Cd3SeSTe (C2221)

This crystal was built from Cd3Se2Te (I-4m2; itself made from CdSe by substitution) by replacing 50% of the Se by S in an ordered pattern.

How was it computed?
HSE06: hybrid DFT (our DFT code), gave the structure
r2SCAN: meta-GGA DFT (our DFT code), relaxed for itself
SevenNet-l3i5+D3(BJ): machine-learned potential, relaxed for itself

Computing times, on virtual CPUs of a shared AMD EPYC server
Method | k-points | One run
HSE06 (our DFT code) | 3×3×3 | 1.8 min on 2 CPUs
r2SCAN (our DFT code) | 4×4×4 | 2.3 min on 1 CPU
r2SCAN+D4 (our DFT code) | 4×4×4 | 79 s on 2 CPUs
revPBE0 (our DFT code) | 3×3×3 | 1.9 min on 2 CPUs
SevenNet-l3i5+D3(BJ) | n/a | under 1 s on 1 CPU
One run is the wall time to compute the 12-atom cell from scratch, at fixed geometry with those k-points, plus any analysis of its bands, orbitals and charges, which differs between methods. Semilocal runs correct the energies, forces and stresses of HSE06 (our DFT code) and revPBE0 (our DFT code) for a coarse k-mesh, and a single run's time leaves them out.

Spin-orbit coupling is left out of the properties listed below, though the crystal holds Te. The formation energy's elemental references include the S8 molecule. The HSE06 k-mesh is coarse, which can put its gap about 0.05 eV off.

Where are the atoms?
The crystal is orthorhombic (C2221). Its primitive cell in extended XYZ format, in Å:
12
Lattice="-4.391 4.391 0 -4.3918 -4.3918 0 -2.1959 -2.1959 9.2471" pbc="T T T"
Se -4.391 2.195 1.455
Se -4.392 -2.196 7.792
S -4.392 -2.196 1.417
S -8.783 -2.196 7.83
Cd -6.669 -2.177 6.366
Cd -6.505 2.176 6.366
Cd -4.411 -4.31 2.881
Cd -4.372 -0.082 2.881
Cd -2.239 -2.239 0
Cd -6.545 -2.154 0
Te -6.587 -0.001 4.604
Te -6.587 -4.392 4.643

What does the calculation predict?
Method | Band gap (eV) | Formation energy (eV/atom) | Volume per atom (Å³) | Bulk modulus (GPa)
HSE06 | 1.38 | −0.695 | 29.72 | n/a
r2SCAN | 0.97 | −0.697 | 29.61 | n/a
SevenNet-l3i5+D3(BJ) | n/a | −0.520 | 29.32 | 49

In HSE06 the gap is direct in this ordered cell. LDA in the program GPAW disagrees on the band gap, giving 0.25 eV. revPBE0 typically makes a semiconductor's gap 0.6 eV too wide. The hybrid revPBE0 in our DFT code disagrees on the band gap, giving 2.06 eV.

What is known of its stability?
At 0 K, HSE06 finds no imaginary vibration at the zone centre.